Relaxed structures: Ta3NbC4

In Ta3NbC4, one C atom in 16 (next to 5 Ta) was replaced by O or Cl. All runs used one cell of 32 atoms, in which the atoms and the lattice relaxed.

O substituting for C (next to 5 Ta) in Ta3NbC4 (P-6m2), 1 in 16, relaxed in r2SCAN (VASP):
{"group": "P-6m2", "cell": {"a": 7.4, "c": 8.842}, "sites": [["C", "1b", 0, 0, 0.5], ["C", "2h", "1/3", "2/3", 0.2493], ["C", "3j", 0.5043, 0.0086, 0], ["C", "3k", 0.501, 0.0021, 0.5], ["C", "6n", 0.3268, 0.1634, 0.2481], ["Nb", "1d", "1/3", "2/3", 0.5], ["Nb", "3k", 0.3376, 0.1688, 0.5], ["O", "1a", 0, 0, 0], ["Ta", "1c", "1/3", "2/3", 0], ["Ta", "2g", 0, 0, 0.2666], ["Ta", "3j", 0.3342, 0.1671, 0], ["Ta", "6n", 0.5007, 0.0013, 0.2493]]}

O substituting for C (next to 5 Ta) in Ta3NbC4 (P-6m2), 1 in 16, relaxed in PBE (VASP):
{"group": "P-6m2", "cell": {"a": 7.424, "c": 8.854}, "sites": [["C", "1b", 0, 0, 0.5], ["C", "2h", "1/3", "2/3", 0.2495], ["C", "3j", 0.5042, 0.0084, 0], ["C", "3k", 0.5009, 0.0018, 0.5], ["C", "6n", 0.3276, 0.1638, 0.2486], ["Nb", "1d", "1/3", "2/3", 0.5], ["Nb", "3k", 0.3371, 0.1686, 0.5], ["O", "1a", 0, 0, 0], ["Ta", "1c", "1/3", "2/3", 0], ["Ta", "2g", 0, 0, 0.2654], ["Ta", "3j", 0.3335, 0.1667, 0], ["Ta", "6n", 0.5008, 0.0015, 0.2497]]}

Cl substituting for C (next to 5 Ta) in Ta3NbC4 (P-6m2), 1 in 16, relaxed in r2SCAN (VASP):
{"group": "P-6m2", "cell": {"a": 7.496, "c": 8.935}, "sites": [["C", "1b", 0, 0, 0.5], ["C", "2h", "1/3", "2/3", 0.2522], ["C", "3j", 0.0203, 0.5102, 0], ["C", "3k", 0.5013, 0.0026, 0.5], ["C", "6n", 0.333, 0.1665, 0.2458], ["Cl", "1a", 0, 0, 0], ["Nb", "1d", "1/3", "2/3", 0.5], ["Nb", "3k", 0.3375, 0.1687, 0.5], ["Ta", "1c", "1/3", "2/3", 0], ["Ta", "2g", 0, 0, 0.2771], ["Ta", "3j", 0.4069, 0.2035, 0], ["Ta", "6n", 0.0038, 0.5019, 0.2533]]}

Cl substituting for C (next to 5 Ta) in Ta3NbC4 (P-6m2), 1 in 16, relaxed in PBE (VASP):
{"group": "P-6m2", "cell": {"a": 7.521, "c": 8.948}, "sites": [["C", "1b", 0, 0, 0.5], ["C", "2h", "1/3", "2/3", 0.2522], ["C", "3j", 0.0202, 0.5101, 0], ["C", "3k", 0.5012, 0.0023, 0.5], ["C", "6n", 0.333, 0.1665, 0.246], ["Cl", "1a", 0, 0, 0], ["Nb", "1d", "1/3", "2/3", 0.5], ["Nb", "3k", 0.3375, 0.1688, 0.5], ["Ta", "1c", "1/3", "2/3", 0], ["Ta", "2g", 0, 0, 0.2766], ["Ta", "3j", 0.4062, 0.2031, 0], ["Ta", "6n", 0.0036, 0.5018, 0.2535]]}
